Relaxed structures: PbBr2

Sheets with different numbers of (0001) layers were taken from layered PbBr2, stacked as in the bulk. Each sheet stands free in vacuum, and its atoms and in-plane lattice relaxed.

PbBr2 (R-3m), relaxed in rev-vdW-DF2 (Quantum ESPRESSO):
{"group": "R-3m", "cell": {"a": 4.434, "c": 18.944}, "sites": [["Br", "6c", 0, 0, 0.2446], ["Pb", "3a", 0, 0, 0]]}

A sheet of PbBr2 (R-3m), 1 layer, relaxed in rev-vdW-DF2 (Quantum ESPRESSO):
3
Lattice="4.4034 0 0 -2.2017 3.8134 0 0 0 16.3564" pbc="T T F"
Br 2.202 1.271 6.471
Pb 0 0 8.178
Br 0 2.542 9.885

A sheet of PbBr2 (R-3m), 2 layers, relaxed in rev-vdW-DF2 (Quantum ESPRESSO):
6
Lattice="4.4143 0 0 -2.2071 3.8229 0 0 0 22.6395" pbc="T T F"
Br 2.207 1.274 6.431
Pb 0 0 8.131
Br 0 2.549 9.826
Br 0 0 12.813
Pb 0 2.549 14.509
Br 2.207 1.274 16.209

A sheet of PbBr2 (R-3m), 3 layers, relaxed in rev-vdW-DF2 (Quantum ESPRESSO):
9
Lattice="4.4184 0 0 -2.2092 3.8264 0 0 0 28.9227" pbc="T T F"
Br 2.209 1.275 6.395
Pb 0 0 8.092
Br 0 2.551 9.786
Br 0 0 12.769
Pb 0 2.551 14.461
Br 2.209 1.275 16.154
Br 0 2.551 19.137
Pb 2.209 1.275 20.831
Br 0 0 22.528
